Computed properties of RbKH2 (R-3m)

The starting structure is that of KH (Fm-3m), with half of the K replaced by Rb in one ordered arrangement.

Method
Structure relaxed by PBE in the program GPAW. Also run on that structure: the hybrid HSE06+D3(BJ) (VASP) and r2SCAN (GPAW). Relaxed separately: the machine-learned potential PET-OMAD-S.

Computing times, on virtual CPUs of a shared server
Method | k-points | One run
PBE (GPAW) | 8×8×8 | 67 s on 2 CPUs
r2SCAN (GPAW) | 8×8×8 | 6 min on 2 CPUs
HSE06+D3(BJ) (VASP) | 4×4×4 | not given
PET-OMAD-S | n/a | under 1 s on 1 CPU
One run is the wall time to compute the 4-atom cell from scratch, at fixed geometry with those k-points, plus any analysis of its bands, orbitals and charges, which differs between methods.

Properties
Band gap (eV): PBE gives 3.11, HSE06+D3(BJ) gives 4.16, r2SCAN gives 3.55
Formation energy (eV/atom): PBE gives −0.178, PET-OMAD-S gives −0.198
Volume per atom (Å³): PBE gives 25.06, PET-OMAD-S gives 24.16
Bulk modulus (GPa): PBE gives 13, PET-OMAD-S gives 12
Shear modulus (GPa): PBE gives 10, PET-OMAD-S gives 9
Debye temperature from elasticity (K): PBE gives 240, PET-OMAD-S gives 227
Highest TO phonon at Γ (cm⁻¹): PBE gives 734, PET-OMAD-S gives 656

In PBE the gap is direct; the valence edge is mainly H s.

Stability
At 0 K, PBE finds no imaginary vibration at the zone centre.

Structure
The crystal is trigonal, R-3m (No. 166, hexagonal axes), with a = 4.136 Å, c = 20.305 Å. Its sites are H 6c (0, 0, 0.2459); K 3b (0, 0, 1/2); Rb 3a (0, 0, 0). K has 6 H at 2.88 Å; Rb has 6 H at 2.98 Å.